Crystal record: Sc2Al3SiGe (Cm)

Sc2Al3SiGe was built from Sc2Al3Ge2 (C2/m) by replacing 50% of the Ge by Si in an ordered pattern.

Structure relaxed by r2SCAN in our DFT code. Relaxed separately: the machine-learned potential SevenNet-0 and BEEF-vdW (VASP).

Computing times, on virtual CPUs of a shared Intel Xeon server
Method | k-points | One run
r2SCAN (our DFT code) | 10×10×6 | 5.1 min on 2 CPUs
BEEF-vdW (VASP) | 10×10×6 | not given
r2SCAN+SOC (our DFT code) | 10×10×6 | 9.5 min on 2 CPUs
HSE06 (our DFT code) | 8×8×5 | 3.1 min on 4 CPUs
SevenNet-0 | n/a | under 1 s on 1 CPU
One run is the wall time to compute the 7-atom cell from scratch, at fixed geometry with those k-points, plus any analysis of its bands, orbitals and charges, which differs between methods.

BEEF-vdW is a GGA with nonlocal correlation for dispersion forces, fitted with surface chemistry in mind. The density of states is a broadened average over interpolated bands, and can be 20% or more from the value at the Fermi level itself.

Formation energy (eV/atom): r2SCAN gives −0.538, SevenNet-0 gives −0.501, BEEF-vdW gives −0.478
Volume per atom (Å³): r2SCAN gives 17.26, SevenNet-0 gives 17.74, BEEF-vdW gives 17.40
Bulk modulus (GPa): r2SCAN gives 98, SevenNet-0 gives 87
Density of states within 0.4 eV of E_F (states/eV per atom): r2SCAN gives 0.29, BEEF-vdW gives 0.32
Shear modulus (GPa): r2SCAN gives 72, SevenNet-0 gives 25
Debye temperature from elasticity (K): r2SCAN gives 559, SevenNet-0 gives 340

It has no band gap in r2SCAN, and the states at the Fermi level are mainly Sc d and Al p. It has none in HSE06 either.

At 0 K, PBEsol in our DFT code finds no imaginary vibration at the zone centre.

The crystal is monoclinic, Cm (No. 8), with a = 9.691 Å, b = 3.925 Å, c = 6.427 Å, β = 98.8°. Its sites are Al 2a (0.998, 0, 0.001), 2a (0.697, 0, 0.874), 2a (0.305, 0, 0.136); Sc 2a (0.615, 0, 0.314), 2a (0.385, 0, 0.680); Si 2a (0.900, 0, 0.363); Ge 2a (0.101, 0, 0.632).